Relaxed structures: MnBi2S4

In MnBi2S4, one Mn atom in 4 (site 2 of 2) was replaced by Al, Fe or Sb. All runs used one cell of 28 atoms, in which the atoms and the lattice relaxed.

MnBi2S4 (P-1), spin-polarized, not the ground state, relaxed in r2SCAN:
{"group": "P-1", "cell": {"a": 3.921, "b": 6.653, "c": 13.651, "alpha": 87.38, "beta": 81.75, "gamma": 72.86}, "sites": [["Bi", "2i", 0.2193, 0.9308, 0.6306], ["Bi", "2i", 0.351, 0.4355, 0.8622], ["Mn", "1a", 0, 0, 0], ["Mn", "1g", 0, 0.5, 0.5], ["S", "2i", 0.0097, 0.1506, 0.8298], ["S", "2i", 0.1654, 0.3451, 0.3241], ["S", "2i", 0.3435, 0.2725, 0.0404], ["S", "2i", 0.3953, 0.7585, 0.4508]]}

MnBi2S4 (started in P-1), spin-polarized, not the ground state, relaxed in PBEsol (doubtful: it relaxed to a cell whose proportions differ from the given one's by over 8%):
{"group": "C2/m", "cell": {"a": 12.474, "b": 3.866, "c": 14.455, "beta": 115.28}, "sites": [["Bi", "4i", 0.1539, 0.5, 0.8565], ["Bi", "4i", 0.2124, 0, 0.3668], ["Mn", "2a", 0, 0, 0], ["Mn", "2c", 0, 0, 0.5], ["S", "4i", 0.0109, 0, 0.1706], ["S", "4i", 0.0986, 0.5, 0.4462], ["S", "4i", 0.1553, 0.5, 0.0414], ["S", "4i", 0.1639, 0, 0.6777]]}

MnBi2S4 (P-1), spin-polarized, not the ground state, relaxed in HSE06:
{"group": "P-1", "cell": {"a": 3.914, "b": 6.678, "c": 13.869, "alpha": 88.0, "beta": 81.92, "gamma": 72.96}, "sites": [["Bi", "2i", 0.1476, 0.0756, 0.6291], ["Bi", "2i", 0.2186, 0.4292, 0.1344], ["Mn", "1a", 0, 0, 0], ["Mn", "1h", 0.5, 0.5, 0.5], ["S", "2i", 0.1541, 0.2374, 0.4544], ["S", "2i", 0.1613, 0.8461, 0.8305], ["S", "2i", 0.3827, 0.2736, 0.9606], ["S", "2i", 0.4907, 0.3445, 0.6744]]}

Al substituting for Mn (site 2 of 2) in MnBi2S4 (P-1), 1 in 4, spin-polarized, not the ground state, relaxed in r2SCAN:
{"group": "P-1", "cell": {"a": 6.575, "b": 7.916, "c": 13.683, "alpha": 82.1, "beta": 86.94, "gamma": 72.52}, "sites": [["Al", "1f", 0.5, 0, 0.5], ["Bi", "2i", 0.0631, 0.828, 0.631], ["Bi", "2i", 0.0719, 0.3237, 0.6328], ["Bi", "2i", 0.4342, 0.8599, 0.1372], ["Bi", "2i", 0.435, 0.3598, 0.1374], ["Mn", "1h", 0.5, 0.5, 0.5], ["Mn", "2i", 0.0003, 0.2505, 0.9995], ["S", "2i", 0.1448, 0.6736, 0.1704], ["S", "2i", 0.1463, 0.1735, 0.1692], ["S", "2i", 0.2532, 0.3047, 0.4503], ["S", "2i", 0.2561, 0.8366, 0.4527], ["S", "2i", 0.2731, 0.9409, 0.9597], ["S", "2i", 0.2733, 0.4414, 0.9598], ["S", "2i", 0.3394, 0.4965, 0.6722], ["S", "2i", 0.3523, 0.9996, 0.6683]]}

Al substituting for Mn (site 2 of 2) in MnBi2S4 (P-1), 1 in 4, spin-polarized, not the ground state, relaxed in PBEsol (doubtful: it relaxed to a cell whose proportions differ from the given one's by over 8%):
{"group": "P-1", "cell": {"a": 6.468, "b": 7.759, "c": 13.261, "alpha": 81.7, "beta": 86.87, "gamma": 72.53}, "sites": [["Al", "1f", 0.5, 0, 0.5], ["Bi", "2i", 0.0502, 0.8288, 0.6346], ["Bi", "2i", 0.0544, 0.3279, 0.6352], ["Bi", "2i", 0.4543, 0.8511, 0.1425], ["Bi", "2i", 0.4545, 0.3522, 0.1427], ["Mn", "1h", 0.5, 0.5, 0.5], ["Mn", "2i", 0.0012, 0.25, 0.9995], ["S", "2i", 0.1439, 0.6723, 0.1702], ["S", "2i", 0.1469, 0.1714, 0.1689], ["S", "2i", 0.2594, 0.3119, 0.4461], ["S", "2i", 0.2605, 0.8327, 0.4484], ["S", "2i", 0.2695, 0.4432, 0.9599], ["S", "2i", 0.2698, 0.942, 0.9592], ["S", "2i", 0.3425, 0.4925, 0.6758], ["S", "2i", 0.3489, 0.9982, 0.6737]]}

Fe substituting for Mn (site 2 of 2) in MnBi2S4 (P-1), 1 in 4, spin-polarized, not the ground state, relaxed in r2SCAN:
{"group": "P-1", "cell": {"a": 6.625, "b": 7.844, "c": 13.613, "alpha": 81.71, "beta": 87.67, "gamma": 72.78}, "sites": [["Bi", "2i", 0.0676, 0.826, 0.6288], ["Bi", "2i", 0.0689, 0.3253, 0.6291], ["Bi", "2i", 0.4355, 0.8562, 0.1385], ["Bi", "2i", 0.4357, 0.3565, 0.1385], ["Fe", "1f", 0.5, 0, 0.5], ["Mn", "1h", 0.5, 0.5, 0.5], ["Mn", "2i", 0.0001, 0.25, 0], ["S", "2i", 0.1493, 0.6702, 0.1708], ["S", "2i", 0.1495, 0.1696, 0.1706], ["S", "2i", 0.2422, 0.3261, 0.4493], ["S", "2i", 0.245, 0.8274, 0.4502], ["S", "2i", 0.2726, 0.9418, 0.9594], ["S", "2i", 0.2728, 0.4421, 0.9597], ["S", "2i", 0.344, 0.4946, 0.6758], ["S", "2i", 0.3523, 0.9946, 0.6705]]}

Fe substituting for Mn (site 2 of 2) in MnBi2S4 (P-1), 1 in 4, spin-polarized, not the ground state, relaxed in PBEsol (doubtful: it relaxed to a cell whose proportions differ from the given one's by over 8%):
{"group": "P-1", "cell": {"a": 6.495, "b": 7.728, "c": 13.188, "alpha": 81.58, "beta": 87.77, "gamma": 72.69}, "sites": [["Bi", "2i", 0.0549, 0.8287, 0.6316], ["Bi", "2i", 0.056, 0.3281, 0.6316], ["Bi", "2i", 0.4519, 0.8506, 0.1443], ["Bi", "2i", 0.452, 0.3513, 0.1444], ["Fe", "1f", 0.5, 0, 0.5], ["Mn", "1h", 0.5, 0.5, 0.5], ["Mn", "2i", 0.0002, 0.2498, 0.0001], ["S", "2i", 0.1476, 0.6706, 0.1712], ["S", "2i", 0.1481, 0.17, 0.1711], ["S", "2i", 0.2521, 0.3233, 0.4458], ["S", "2i", 0.2539, 0.8272, 0.4466], ["S", "2i", 0.2691, 0.9429, 0.9586], ["S", "2i", 0.2694, 0.4431, 0.959], ["S", "2i", 0.3483, 0.4926, 0.6779], ["S", "2i", 0.3548, 0.994, 0.6728]]}

Fe substituting for Mn (site 2 of 2) in MnBi2S4 (P-1), 1 in 4, spin-polarized, not the ground state, relaxed in HSE06:
{"group": "P-1", "cell": {"a": 6.65, "b": 7.834, "c": 13.877, "alpha": 81.74, "beta": 87.79, "gamma": 72.87}, "sites": [["Bi", "2i", 0.0752, 0.8244, 0.6273], ["Bi", "2i", 0.0759, 0.3237, 0.6275], ["Bi", "2i", 0.4286, 0.858, 0.1347], ["Bi", "2i", 0.4286, 0.3584, 0.1346], ["Fe", "1f", 0.5, 0, 0.5], ["Mn", "1h", 0.5, 0.5, 0.5], ["Mn", "2i", 0, 0.2499, 0], ["S", "2i", 0.1521, 0.6689, 0.1697], ["S", "2i", 0.1523, 0.1685, 0.1695], ["S", "2i", 0.2377, 0.3265, 0.4533], ["S", "2i", 0.2405, 0.8278, 0.4541], ["S", "2i", 0.2735, 0.9414, 0.9607], ["S", "2i", 0.2737, 0.4417, 0.9609], ["S", "2i", 0.3437, 0.4945, 0.674], ["S", "2i", 0.3516, 0.9946, 0.669]]}

Sb substituting for Mn (site 2 of 2) in MnBi2S4 (P-1), 1 in 4, spin-polarized, not the ground state, relaxed in r2SCAN:
{"group": "P-1", "cell": {"a": 6.654, "b": 8.019, "c": 13.557, "alpha": 81.27, "beta": 87.2, "gamma": 72.99}, "sites": [["Bi", "2i", 0.0601, 0.3317, 0.6344], ["Bi", "2i", 0.0652, 0.8216, 0.6337], ["Bi", "2i", 0.436, 0.8558, 0.1373], ["Bi", "2i", 0.4394, 0.3544, 0.1383], ["Mn", "1h", 0.5, 0.5, 0.5], ["Mn", "2i", 0.0004, 0.7471, 0.0002], ["S", "2i", 0.153, 0.168, 0.1696], ["S", "2i", 0.1555, 0.6644, 0.17], ["S", "2i", 0.2364, 0.3418, 0.4474], ["S", "2i", 0.2403, 0.8162, 0.4462], ["S", "2i", 0.273, 0.9414, 0.9591], ["S", "2i", 0.2738, 0.4402, 0.958], ["S", "2i", 0.329, 0.9886, 0.6873], ["S", "2i", 0.3344, 0.5032, 0.6775], ["Sb", "1f", 0.5, 0, 0.5]]}

Sb substituting for Mn (site 2 of 2) in MnBi2S4 (P-1), 1 in 4, spin-polarized, not the ground state, relaxed in PBEsol (doubtful: it relaxed to a cell whose proportions differ from the given one's by over 8%):
{"group": "P-1", "cell": {"a": 6.521, "b": 7.915, "c": 13.195, "alpha": 81.5, "beta": 87.12, "gamma": 72.58}, "sites": [["Bi", "2i", 0.0491, 0.8249, 0.6361], ["Bi", "2i", 0.055, 0.3302, 0.6388], ["Bi", "2i", 0.4534, 0.8516, 0.141], ["Bi", "2i", 0.457, 0.3508, 0.1421], ["Mn", "1h", 0.5, 0.5, 0.5], ["Mn", "2i", 0.0008, 0.7468, 0.9999], ["S", "2i", 0.1521, 0.1709, 0.1691], ["S", "2i", 0.1534, 0.6675, 0.169], ["S", "2i", 0.2438, 0.3435, 0.443], ["S", "2i", 0.2454, 0.8132, 0.4418], ["S", "2i", 0.2693, 0.4418, 0.9574], ["S", "2i", 0.2697, 0.9426, 0.9589], ["S", "2i", 0.33, 0.9873, 0.6926], ["S", "2i", 0.3395, 0.5024, 0.6781], ["Sb", "1f", 0.5, 0, 0.5]]}

Sb substituting for Mn (site 2 of 2) in MnBi2S4 (P-1), 1 in 4, spin-polarized, not the ground state, relaxed in HSE06:
{"group": "P-1", "cell": {"a": 6.681, "b": 8.008, "c": 13.723, "alpha": 80.85, "beta": 87.32, "gamma": 73.15}, "sites": [["Bi", "2i", 0.0646, 0.3313, 0.6318], ["Bi", "2i", 0.0738, 0.8195, 0.6328], ["Bi", "2i", 0.4303, 0.8541, 0.1348], ["Bi", "2i", 0.4334, 0.3525, 0.1351], ["Mn", "1h", 0.5, 0.5, 0.5], ["Mn", "2i", 0.0006, 0.7478, 0.0003], ["S", "2i", 0.1571, 0.1631, 0.1692], ["S", "2i", 0.1591, 0.6606, 0.1701], ["S", "2i", 0.2319, 0.3407, 0.4503], ["S", "2i", 0.2361, 0.8197, 0.4501], ["S", "2i", 0.2742, 0.9405, 0.9595], ["S", "2i", 0.2747, 0.4405, 0.9587], ["S", "2i", 0.3313, 0.9878, 0.6844], ["S", "2i", 0.334, 0.4994, 0.6762], ["Sb", "1f", 0.5, 0, 0.5]]}
